Computed properties of Pb2SrS3 (Immm)

Pb2SrS3 was built from Ba2SrS3 (Immm) by replacing Ba by Pb.

Method
The geometry is from HSE06 (our DFT code, 540 eV cutoff) under symmetry constraints. Single-point runs followed with RPA@r2SCAN (VASP). Values from r2SCAN (our DFT code) and the machine-learned potential PET-MAD-S 1.6 follow a separate relaxation.

Computing times, on virtual CPUs of a shared AMD EPYC server
Method | k-points | One run
HSE06 (our DFT code) | 6×6×6 | 46 s on 6 CPUs
r2SCAN (our DFT code) | 6×6×6 | 42 s on 1 CPU
r2SCAN+rVV10 (our DFT code) | 6×6×6 | 29 s on 1 CPU
DD-PBE0 (VASP) | 3×3×3 | not given
RPA@r2SCAN (VASP) | n/a | not given
PET-MAD-S 1.6 | n/a | under 1 s on 1 CPU
One run is the wall time to compute the 6-atom cell from scratch, at fixed geometry with those k-points, plus any analysis of its bands, orbitals and charges, which differs between methods. One run of DD-PBE0 (VASP) leaves out the run for its permittivity. The RPA's time for a cell covers about twenty starts of its program, on the primitive cell and several k-meshes, which count as one run.

Spin-orbit coupling is left out of the properties listed below, though the crystal holds Pb. The formation energy's elemental references include the S8 molecule. The RPA's numerical error is about 5 meV per atom in a crystal with a clear gap and 15 in one without, or at times three times that, so it doesn't resolve smaller differences.

Structure
Orthorhombic, Immm (No. 71), with a = 4.240 Å, b = 5.986 Å, c = 12.736 Å
S 2d (0, 1/2, 0), 4j (1/2, 0, 0.1662)
Sr 2a (0, 0, 0)
Pb 4i (0, 0, 0.3333)

Sr has 6 S at 2.99 to 3.00 Å; Pb has 6 S at 2.99 to 3.00 Å.

Stability
At 0 K, HSE06 finds no imaginary vibration at the zone centre.

Properties
Property | Method and value
Band gap (eV) | HSE06 gives 2.00, r2SCAN gives 1.76
Formation energy (eV/atom) | HSE06 gives −1.160, r2SCAN gives −1.291, RPA@r2SCAN gives −1.316, PET-MAD-S 1.6 gives −1.306
Volume per atom (Å³) | HSE06 gives 26.94, r2SCAN gives 27.03, PET-MAD-S 1.6 gives 27.11
Bulk modulus (GPa) | PET-MAD-S 1.6 gives 54
Harmonic-mean hole mass (m_e) | r2SCAN gives 0.29
Shear modulus (GPa) | PET-MAD-S 1.6 gives 30

In HSE06 the gap is indirect. LDA in the program GPAW disagrees on the band gap, giving 1.19 eV. SOGGA11 typically makes a semiconductor's gap 1.0 eV too narrow. SOGGA11 in the program VASP disagrees on the band gap, giving 1.22 eV.